Cr4MoCAs4 (P3m1)

This crystal was built from W4MoCN4 (P3m1; itself made from WN by substitution) by replacing N by As, then replacing W by Cr.

Method
Structure relaxed by PBEsol in the program GPAW. Relaxed separately: the machine-learned potential PET-OMat-S, SCAN (VASP) and PBE (VASP).

Computing times, on virtual CPUs of a shared server
Method | k-points | One run
PBEsol (GPAW) | 12×12×2 | 81 s on 8 CPUs
PBE (VASP) | 12×12×2 | not given
SCAN (VASP) | 12×12×2 | not given
PET-OMat-S | n/a | under 1 s on 1 CPU
One run is the wall time to compute the 10-atom cell from scratch, at fixed geometry with those k-points, plus any analysis of its bands, orbitals and charges, which differs between methods.

The density of states is a broadened average over interpolated bands, and can be 20% or more from the value at the Fermi level itself. The properties listed below are for a state with no moment on Cr. The formation energy's elemental references include diamond-cubic C.

Properties
Formation energy (eV/atom): PET-OMat-S gives 0.012, PBE gives 0.019
Volume per atom (Å³): PBEsol gives 12.85, PET-OMat-S gives 13.23, SCAN gives 12.84, PBE gives 13.30
Bulk modulus (GPa): PET-OMat-S gives 165
Density of states at E_F (states/eV per atom): PBEsol gives 0.71, SCAN gives 0.50, PBE gives 0.71

It has no band gap in PBEsol, and the states at the Fermi level are mainly Cr d.

Stability
At 0 K, PET-OMat-S finds no imaginary vibration in a supercell of 40 atoms.

Structure
data_Cr4MoCAs4
_symmetry_space_group_name_H-M 'P3m1'
_symmetry_Int_Tables_number 156
_cell_length_a 3.061
_cell_length_b 3.061
_cell_length_c 15.838
_cell_angle_alpha 90
_cell_angle_beta 90
_cell_angle_gamma 120
loop_
_atom_site_label
_atom_site_fract_x
_atom_site_fract_y
_atom_site_fract_z
C1 0 0 0.5927
As1 0 0 0.9987
As2 0 0 0.205
As3 0 0 0.412
As4 0 0 0.7928
Mo1 0.3333 0.6667 0.6776
Cr1 0.3333 0.6667 0.1018
Cr2 0.3333 0.6667 0.3074
Cr3 0.3333 0.6667 0.5158
Cr4 0.3333 0.6667 0.8961